Relaxed structures: TiVMnFe

In TiVMnFe, every Fe atom was replaced by Co, Ni, Cu or Ru. Each began in the structure of TiVMnFe, and the atoms and the lattice relaxed within its symmetry.

TiVMnRu (P4mm), held on the lattice of TiVMnFe, relaxed in PBEsol (VASP):
{"group": "P4mm", "cell": {"a": 2.872, "c": 5.77}, "sites": [["Mn", "1a", 0, 0, 0.992], ["Ru", "1a", 0, 0, 0.5056], ["Ti", "1b", 0.5, 0.5, 0.2396], ["V", "1b", 0.5, 0.5, 0.7628]]}
